Computed properties of YIr3AlB (P63/mmc)

This crystal was modelled from YIr3B2 (C2/m) by replacing 50% of the B by Al in an ordered pattern.

How was it computed?
Structure relaxed by r2SCAN in our DFT code. Relaxed separately: the hybrid HSE06 (our DFT code) and PBEsol (our DFT code).

Computing times, on virtual CPUs of a shared AMD EPYC server
Method | k-points | One run
r2SCAN (our DFT code) | 7×7×5 | 42 s on 1 CPU
r2SCAN (VASP) | 7×7×5 | not given
PBEsol (our DFT code) | 7×7×5 | 27 s on 1 CPU
rSCAN (VASP) | 7×7×5 | not given
HSE06 (our DFT code) | 7×7×5 | 93 s on 8 CPUs
One run is the wall time to compute the 12-atom cell from scratch, at fixed geometry with those k-points, plus any analysis of its bands, orbitals and charges, which differs between methods.

A machine-learned potential finds that this structure, once disturbed, distorts and gains at least 69 meV per atom. HSE06 tends to make a metal's bands too wide and its moments too large, so a GGA is often nearer to measurement. The density of states is a broadened average over interpolated bands, and can be 20% or more from the value at the Fermi level itself.

Where are the atoms?
The crystal is hexagonal (P63/mmc). Its primitive cell in JSON:
{"lattice_angstrom": [[2.748, -4.7596, 0.0091], [2.748, 4.7596, 0.0091], [-0.0232, 0.0, 6.9993]], "species": ["Al", "Al", "B", "B", "Y", "Y", "Ir", "Ir", "Ir", "Ir", "Ir", "Ir"], "fractional": [[0.6667, 0.3333, 0.0], [0.3333, 0.6667, 0.5], [0.6667, 0.3333, 0.5], [0.3333, 0.6667, 0.0], [0.0, 0.0, 0.0], [0.0, 0.0, 0.5], [0.5, 0.5, 0.25], [0.5, 0.5, 0.75], [0.0, 0.5, 0.25], [0.0, 0.5, 0.75], [0.5, 0.0, 0.25], [0.5, 0.0, 0.75]]}

What does the calculation predict?
Formation energy (eV/atom): r2SCAN gives −0.648, HSE06 gives −0.711, PBEsol gives −0.549
Volume per atom (Å³): r2SCAN gives 15.26, HSE06 gives 15.11, PBEsol gives 15.08
Bulk modulus (GPa): r2SCAN gives 215, HSE06 gives 219, PBEsol gives 217
Density of states within 0.4 eV of E_F (states/eV per atom): r2SCAN gives 0.44, HSE06 gives 0.34, PBEsol gives 0.47

It has no band gap in r2SCAN. It has none in HSE06 either.

What is known of its stability?
At 0 K, PBEsol finds it unstable, with imaginary vibration at the zone centre (down to 93i cm⁻¹).